SrPbZrRuO6 (Pmmm)

SrPbZrRuO6 was derived from Sr2ZrRuO6 (P4/mmm; itself made from SrRuO3 by substitution) by replacing 50% of the Sr by Ba in an ordered pattern, then replacing Ba by Pb.

PBEsol: plane-wave DFT (VASP), gave the structure
SevenNet-0: machine-learned potential, relaxed for itself
PBE: plane-wave DFT (Quantum ESPRESSO), relaxed for itself

Computing times, on virtual CPUs of a shared server
Method | k-points | One run
PBEsol (VASP) | 5×5×8 | not given
PBE (Quantum ESPRESSO) | 5×5×8 | 84 s on 6 CPUs
r2SCAN (VASP) | 5×5×8 | not given
SevenNet-0 | n/a | under 1 s on 1 CPU
One run is the wall time to compute the 10-atom cell from scratch, at fixed geometry with those k-points, plus any analysis of its bands, orbitals and charges, which differs between methods.

A machine-learned potential finds that this structure, once disturbed, distorts and gains at least 18 meV per atom. The density of states is a broadened average over interpolated bands, and can be 20% or more from the value at the Fermi level itself.

Property | PBEsol | SevenNet-0 | PBE
Formation energy (eV/atom) | −2.209 | −2.081 | −2.094
Volume per atom (Å³) | 12.99 | 13.77 | 13.45
Density of states at E_F (states/eV per atom) | 0.45 | n/a | 0.48

It has no band gap in PBEsol, and the states at the Fermi level are mainly Ru d and O p.

At 0 K, SevenNet-0 finds it unstable, with imaginary vibration at the zone centre (down to 199i cm⁻¹).

The crystal is orthorhombic (Pmmm). Its primitive cell in extended XYZ format, in Å:
10
Lattice="0 5.638 0 0 0 5.7534 4.0056 0 0" pbc="T T T"
O 0 1.388 1.388
O 2.003 0 0
O 0 4.25 1.388
O 0 4.25 4.365
O 2.003 2.819 2.877
O 0 1.388 4.365
Pb 2.003 0 2.877
Sr 2.003 2.819 0
Zr 0 2.819 2.877
Ru 0 0 0